Relaxed structures: Dy4Ir7Ge6

One point defect at a time was put into Dy4Ir7Ge6: Ge vacancy; Dy interstitial. The perfect cell has 34 atoms. Its lattice was held, and the atoms relaxed.

Dy4Ir7Ge6 (Im-3m), spin-polarized, relaxed in PBEsol:
{"group": "Im-3m", "cell": {"a": 8.289}, "sites": [["Dy", "8c", 0.25, 0.25, 0.25], ["Ge", "12e", 0, 0, 0.3161], ["Ir", "2a", 0, 0, 0], ["Ir", "12d", 0, 0.25, 0.5]]}

A neutral Ge vacancy in Dy4Ir7Ge6 (Im-3m), 34-atom cell, spin-polarized, relaxed in PBEsol:
{"group": "P4mm", "cell": {"a": 8.289, "c": 8.289}, "sites": [["Dy", "4d", 0.2371, 0.2371, 0.7473], ["Dy", "4d", 0.2527, 0.2527, 0.2506], ["Ge", "1a", 0, 0, 0.3247], ["Ge", "1b", 0.5, 0.5, 0.1766], ["Ge", "1b", 0.5, 0.5, 0.8087], ["Ge", "4e", 0, 0.3152, 0.0039], ["Ge", "4f", 0.1852, 0.5, 0.5033], ["Ir", "1a", 0, 0, 0.0242], ["Ir", "1b", 0.5, 0.5, 0.4962], ["Ir", "2c", 0, 0.5, 0.2521], ["Ir", "2c", 0, 0.5, 0.7502], ["Ir", "4e", 0, 0.2469, 0.4958], ["Ir", "4f", 0.2494, 0.5, 0.9944]]}
